Relaxed structures: Ti3InN

In Ti3InN, one Ti atom in 21 was replaced by Ag, Cd or Bi. All runs used one cell of 35 atoms, in which the atoms and the lattice relaxed.

Ag substituting for Ti in Ti3InN (R-3m), 1 in 21, relaxed in PBEsol:
35
Lattice="-4.2579 4.1113 4.1286 0.0057 8.2147 -4.1158 -4.2446 -0.0049 -8.2365" pbc="T T T"
Ti -4.233 6.162 -10.308
In -4.244 4.112 -8.243
Ti -6.348 6.158 -8.225
In -4.244 8.203 -8.222
Ti -6.347 10.268 -8.233
Ag -4.247 2.051 -6.175
Ti -6.356 4.104 -6.164
Ti -2.151 4.102 -6.171
N -6.376 6.159 -6.164
Ti -4.255 6.154 -6.157
N -2.155 6.158 -6.176
Ti -6.373 8.214 -6.168
Ti -2.127 8.219 -6.176
N -6.37 10.269 -6.173
Ti -4.246 10.261 -6.164
Ti -2.146 2.049 -4.121
In -4.248 4.115 -4.096
Ti -6.399 6.159 -4.104
Ti -2.122 6.16 -4.114
In -4.252 8.213 -4.105
Ti -6.398 10.269 -4.112
N -2.124 2.053 -2.057
Ti -6.396 4.109 -2.057
Ti -2.116 4.101 -2.053
N -6.265 6.163 -2.05
N -2.088 6.162 -2.053
Ti -2.092 8.219 -2.058
Ti -4.311 10.272 -2.064
N -2.236 10.269 -2.05
Ti -4.19 6.16 -2.037
Ti -2.102 2.057 0.007
In -4.253 4.109 0.008
In -4.249 8.219 0.005
In -4.253 12.317 -0.004
Ti -4.254 6.171 2.064

Cd substituting for Ti in Ti3InN (R-3m), 1 in 21, relaxed in PBEsol:
35
Lattice="-4.2898 4.1072 4.1228 0.0108 8.206 -4.1043 -4.2766 -0.0104 -8.2192" pbc="T T T"
Ti -4.245 6.141 -10.278
In -4.275 4.107 -8.23
Ti -6.388 6.151 -8.208
In -4.27 8.187 -8.196
Ti -6.409 10.257 -8.202
Cd -4.278 2.044 -6.161
Ti -6.427 4.101 -6.156
Ti -2.154 4.1 -6.164
N -6.433 6.151 -6.155
N -2.191 6.155 -6.16
Ti -6.417 8.201 -6.152
Ti -2.149 8.213 -6.164
Ti -4.3 6.153 -6.148
N -6.402 10.251 -6.148
Ti -4.268 10.25 -6.14
Ti -2.142 2.052 -4.109
In -4.274 4.114 -4.082
Ti -6.425 6.145 -4.101
Ti -2.134 6.152 -4.103
In -4.281 8.203 -4.09
Ti -6.447 10.251 -4.095
N -2.14 2.049 -2.051
Ti -4.373 10.264 -2.055
Ti -6.418 4.094 -2.043
Ti -2.12 4.092 -2.043
Ti -4.185 6.148 -2.03
N -2.078 6.149 -2.047
N -6.256 6.152 -2.045
Ti -2.115 8.205 -2.043
N -2.302 10.26 -2.039
Ti -2.138 2.047 0.006
In -4.284 4.103 0.01
In -4.278 8.209 0.006
In -4.285 12.298 -0.002
Ti -4.291 6.162 2.056

Bi substituting for Ti in Ti3InN (R-3m), 1 in 21, relaxed in PBEsol:
35
Lattice="-4.3333 4.0977 4.1241 0.0277 8.2196 -4.1215 -4.3425 -0.0128 -8.2416" pbc="T T T"
Ti -4.271 6.17 -10.33
In -4.324 4.143 -8.307
Ti -6.47 10.284 -8.255
Ti -6.44 6.143 -8.226
In -4.322 8.161 -8.175
Bi -4.337 2.042 -6.181
Ti -6.507 4.075 -6.171
Ti -2.183 4.085 -6.182
N -6.525 6.138 -6.168
Ti -4.375 6.134 -6.152
N -2.275 6.155 -6.187
Ti -6.489 8.201 -6.179
Ti -2.181 8.224 -6.179
N -6.453 10.264 -6.191
Ti -2.167 2.044 -4.129
Ti -6.509 6.118 -4.104
Ti -2.151 6.158 -4.121
In -4.333 8.199 -4.13
Ti -6.539 10.259 -4.133
In -4.306 4.148 -4.047
N -2.165 2.049 -2.06
Ti -6.5 4.107 -2.066
Ti -2.122 4.093 -2.062
N -6.057 6.155 -2.055
N -2.028 6.162 -2.054
Ti -2.12 8.232 -2.059
Ti -4.519 10.237 -2.104
N -2.58 10.259 -2.062
Ti -4.33 2.045 -2.035
Ti -4.118 6.178 -2.013
In -4.33 12.267 -0.07
Ti -2.163 2.053 0.009
In -4.332 4.097 0.002
In -4.303 8.216 0.013
Ti -4.334 6.15 2.039
